Monoclinic GaSi2GeC3N from first principles

GaSi2GeC3N was derived from GaSi3C3N (Pm) by replacing 33.3% of the Si by Ge in an ordered pattern.

How was it computed?
Structure relaxed by HSE06 in our DFT code. Relaxed separately: r2SCAN (our DFT code) and the machine-learned potential PET-OMAD-S.

Computing times, on virtual CPUs of a shared AMD EPYC server
Method | k-points | One run
HSE06 (our DFT code) | 5×8×5 | 83 s on 2 CPUs
r2SCAN (our DFT code) | 5×8×5 | 48 s on 1 CPU
SCAN (GPAW) | 5×8×5 | not given
TASK (VASP) | 5×8×5 | not given
DD-PBE0 (our DFT code) | 3×4×3 | 33 s on 1 CPU
HSE06+BSE (VASP) | 6×9×5 | not given
PET-OMAD-S | n/a | under 1 s on 1 CPU
One run is the wall time to compute the 8-atom cell from scratch, at fixed geometry with those k-points, plus any analysis of its bands, orbitals and charges, which differs between methods. One run of DD-PBE0 (our DFT code) leaves out the run for its permittivity. The time of a method with +BSE in its name includes its semilocal bands and screening, but not the run whose gap it borrows.

The formation energy's elemental references include diamond-cubic C. The hardness isn't simulated, but is estimated as 0.151 times the shear modulus, by Teter's empirical rule. In tests on known covalent crystals, that was typically within 20% of the measured hardness, and at times 50% off. It leaves out the hardening of real samples by alloying, dopants and other defects.

What does the calculation predict?
Property | HSE06 | r2SCAN | PET-OMAD-S
Band gap (eV) | 3.34 | 2.77 | n/a
Formation energy (eV/atom) | −0.217 | −0.275 | −0.208
Volume per atom (Å³) | 10.87 | 10.91 | 10.91
Bulk modulus (GPa) | 216 | 211 | 198
Vickers hardness estimate (GPa) | 25.3 | 25.2 | 22.4
Harmonic-mean electron mass (m_e) | n/a | 0.451 | n/a

In HSE06 the gap is indirect. Excitons were added by the Bethe-Salpeter equation (HSE06+BSE, in VASP), on r2SCAN bands moved rigidly to the gap of HSE06. The equation's k-mesh and limited bands can put its refractive index 5% off, or 10% near the absorption edge. HSE06's gap is often 1 to 3 eV too narrow in a wide-gap crystal, and about 1 eV in a thin film, which puts the excitons too low by as much, and an index up to 15% too high. In HSE06+BSE, the mean refractive index at 589 nm is 2.72. The cohesive energies that follow leave out zero-point motion and spin-orbit coupling. Auxiliary-field quantum Monte Carlo (AFQMC, in our DFT code with VASP) gives a cohesive energy of 5.78 ± 0.07 eV/atom at the HSE06 geometry, while PBEsol gives 6.12, r2SCAN gives 5.68, Hartree-Fock gives 3.72 and the RPA on Hartree-Fock's orbitals gives 5.36.

What is known of its stability?
At 0 K, PBEsol in our DFT code finds no imaginary vibration at the zone centre. Its HSE06 energy of mixing from GaSi3C3N and GaGe3C3N in the Pm structure is −13 meV/atom.

Where are the atoms?
The crystal is monoclinic (Pm). Its primitive cell in extended XYZ format, in Å:
8
Lattice="5.1237 0 -0.0009 0 3.1267 0 -0.0246 0 5.4283" pbc="T T T"
C 3.09 0 5.343
C 0.632 0 1.885
C 3.28 1.563 2.763
N 0.725 1.563 4.389
Ge 2.592 0 1.808
Si 2.543 1.563 4.48
Si 0.04 1.563 2.72
Ga -0.019 0 5.408